Computed properties of TiCoNi4Al4 (Cm)

The starting structure is that of NiAl (Pm-3m), with 1/5 of the Al replaced by Ti and 1/5 of the Ni replaced by Co in one ordered arrangement.

How was it computed?
We optimised the atoms and lattice with plane-wave r2SCAN in our DFT code, keeping the symmetry. We then ran the hybrid HSE06 (our DFT code) on the result. For comparison we relaxed it with PBEsol (our DFT code).

Computing times, on virtual CPUs of a shared AMD EPYC server
Method | k-points | One run
r2SCAN (our DFT code) | 9×9×7 | 1.8 min on 2 CPUs
r2SCAN (VASP) | 9×9×7 | not given
PBEsol (our DFT code) | 9×9×7 | 2.1 min on 2 CPUs
mBEEF (VASP) | 9×9×7 | not given
r2SCAN+rVV10 (our DFT code) | 9×9×7 | 2.2 min on 4 CPUs
HSE06 (our DFT code) | 9×9×7 | 1.7 min on 12 CPUs
HISS (our DFT code) | 9×9×7 | 1.8 min on 12 CPUs
One run is the wall time to compute the 10-atom cell from scratch, at fixed geometry with those k-points, plus any analysis of its bands, orbitals and charges, which differs between methods.

The properties listed below are for a state with no moment on Co or Ni. HSE06 tends to make a metal's bands too wide and its moments too large, so a GGA is often nearer to measurement. The density of states is a broadened average over interpolated bands, and can be 20% or more from the value at the Fermi level itself.

Where are the atoms?
The crystal is monoclinic, Cm (No. 8), with a = 12.199 Å, b = 4.074 Å, c = 5.007 Å, β = 105.8°. Its sites are Al 2a (0.3993, 0, 0.095), 2a (0.6010, 0, 0.905), 2a (0.2015, 0, 0.296), 2a (0.7983, 0, 0.701); Ti 2a (0.0019, 0, 0.505); Co 2a (0.1976, 0, 0.793); Ni 2a (0.0033, 0, 0.004), 2a (0.5995, 0, 0.407), 2a (0.8007, 0, 0.196), 2a (0.3969, 0, 0.597).

What does the calculation predict?
Formation energy (eV/atom): r2SCAN gives −0.606, PBEsol gives −0.626
Volume per atom (Å³): r2SCAN gives 11.97, PBEsol gives 11.92
Bulk modulus (GPa): PBEsol gives 178
Density of states at E_F (states/eV per atom): r2SCAN gives 0.46, HSE06 gives 0.29, PBEsol gives 0.49

It has no band gap in r2SCAN. It has none in HSE06 or HISS either. The force field EAM disagrees on the volume per atom, giving 13.54 Å³.

What is known of its stability?
At 0 K, PBEsol finds no imaginary vibration at the zone centre.